Relaxed structures: NaCa2LaTi4O12

Biaxial strain was applied to NaCa2LaTi4O12 in the (100) plane. Positive strain is tensile. The atoms and the rest of the lattice relaxed, so that the only stress is the imposed one.

NaCa2LaTi4O12 (P-42m), -0.8% biaxial strain in the (100) plane, relaxed in PBE:
{"group": "P222", "cell": {"a": 5.398, "b": 5.474, "c": 7.786}, "sites": [["Ca", "1d", 0, 0, 0.5], ["Ca", "1h", 0.5, 0.5, 0.5], ["La", "1a", 0, 0, 0], ["Na", "1e", 0.5, 0.5, 0], ["O", "1b", 0.5, 0, 0], ["O", "1c", 0, 0.5, 0], ["O", "1f", 0.5, 0, 0.5], ["O", "1g", 0, 0.5, 0.5], ["O", "4u", 0.1939, 0.1943, 0.7476], ["O", "4u", 0.2976, 0.2969, 0.2555], ["Ti", "2r", 0.5, 0, 0.252], ["Ti", "2s", 0, 0.5, 0.2514]]}

NaCa2LaTi4O12 (P-42m), +0.8% biaxial strain in the (100) plane, relaxed in PBE:
{"group": "P222", "cell": {"a": 5.41, "b": 5.485, "c": 7.912}, "sites": [["Ca", "1d", 0, 0, 0.5], ["Ca", "1h", 0.5, 0.5, 0.5], ["La", "1a", 0, 0, 0], ["Na", "1e", 0.5, 0.5, 0], ["O", "1b", 0.5, 0, 0], ["O", "1c", 0, 0.5, 0], ["O", "1f", 0.5, 0, 0.5], ["O", "1g", 0, 0.5, 0.5], ["O", "4u", 0.1937, 0.194, 0.2515], ["O", "4u", 0.2974, 0.2968, 0.7435], ["Ti", "2r", 0.5, 0, 0.2522], ["Ti", "2s", 0, 0.5, 0.2516]]}

NaCa2LaTi4O12 (P-42m), +1.6% biaxial strain in the (100) plane, relaxed in PBE:
{"group": "P222", "cell": {"a": 5.379, "b": 5.529, "c": 7.975}, "sites": [["Ca", "1d", 0, 0, 0.5], ["Ca", "1h", 0.5, 0.5, 0.5], ["La", "1a", 0, 0, 0], ["Na", "1e", 0.5, 0.5, 0], ["O", "1b", 0.5, 0, 0], ["O", "1c", 0, 0.5, 0], ["O", "1f", 0.5, 0, 0.5], ["O", "1g", 0, 0.5, 0.5], ["O", "4u", 0.1935, 0.1941, 0.251], ["O", "4u", 0.2976, 0.2964, 0.7429], ["Ti", "2r", 0.5, 0, 0.2527], ["Ti", "2s", 0, 0.5, 0.2514]]}

NaCa2LaTi4O12 (P-42m), +1.6% biaxial strain in the (100) plane, other dimensions held, relaxed in PBE:
{"group": "P222", "cell": {"a": 5.442, "b": 5.529, "c": 7.975}, "sites": [["Ca", "1d", 0, 0, 0.5], ["Ca", "1h", 0.5, 0.5, 0.5], ["La", "1a", 0, 0, 0], ["Na", "1e", 0.5, 0.5, 0], ["O", "1b", 0.5, 0, 0], ["O", "1c", 0, 0.5, 0], ["O", "1f", 0.5, 0, 0.5], ["O", "1g", 0, 0.5, 0.5], ["O", "4u", 0.1949, 0.1951, 0.2507], ["O", "4u", 0.2955, 0.2949, 0.7426], ["Ti", "2r", 0.5, 0, 0.2524], ["Ti", "2s", 0, 0.5, 0.2516]]}
